Relaxed structures: In2AlPAs2

The amount of Fe in In2AlPAs2 was varied, by putting it in place of one Al atom in cells of 36 and 24 atoms. In each cell the atoms and the lattice relaxed.

Fe substituting for Al in In2AlPAs2 (Cm), 16.7% Fe, spin-polarized, relaxed in PBE (VASP):
36
Lattice="4.4235 6.3122 5.3824 -4.4235 6.3122 -5.3824 -5.0604 0 10.7688" pbc="T T T"
In -4.411 6.325 -0.418
As -0.077 8.416 0.138
As -0.093 0.028 0.178
As -0.093 4.181 0.178
Fe -0.708 2.104 1.332
Al -0.693 6.313 1.351
Al -0.693 10.52 1.351
P -2.984 2.104 1.761
P -3.034 6.314 1.77
P -3.034 10.519 1.77
In -3.725 4.2 3.092
In -3.733 8.416 3.102
As 0.546 2.104 3.4
As 0.59 6.312 3.475
As 0.59 10.521 3.475
In 0.013 4.195 4.964
In -6.964 6.307 4.975
In 0.012 8.416 4.985
As -2.606 4.205 5.519
As -2.61 8.416 5.524
Al -3.233 2.104 6.738
Al -3.235 6.312 6.734
Al -3.235 10.52 6.734
P -5.569 2.104 7.164
P -5.574 6.314 7.156
P -5.574 10.519 7.156
In -6.249 4.211 8.503
In 0.698 6.321 8.475
In -6.274 8.416 8.489
As -1.952 2.104 8.862
As -1.947 6.314 8.852
As -1.947 10.518 8.852
In -2.54 4.214 10.358
In -2.522 8.416 10.358
As 1.818 6.315 10.902
In -1.826 6.309 13.885

Fe substituting for Al in In2AlPAs2 (Cm), 25% Fe, spin-polarized, relaxed in PBE (VASP):
24
Lattice="2.5272 -4.2038 -5.3797 2.5272 4.2038 -5.3797 11.3724 4.2038 5.3798" pbc="T T T"
In 8.258 2.102 -7.658
As 5.596 2.102 -7.368
In 5.049 0.017 -5.797
In 12.015 2.102 -5.787
As 9.394 2.102 -5.239
As 16.338 4.238 -5.211
Al 8.776 0 -4.022
Al 8.776 4.204 -4.022
P 6.436 0 -3.609
P 13.396 2.102 -3.605
P 6.436 4.203 -3.609
In 5.746 2.102 -2.278
In 12.719 4.216 -2.275
As 10.068 0 -1.906
As 3.106 2.102 -1.909
As 10.068 4.204 -1.906
In 2.522 -0.017 -0.417
In 9.495 2.102 -0.398
As 6.873 2.102 0.144
As 13.81 4.17 0.169
Fe 13.19 2.102 1.328
Al 13.208 6.306 1.336
P 10.925 2.102 1.759
In 10.192 4.192 3.105
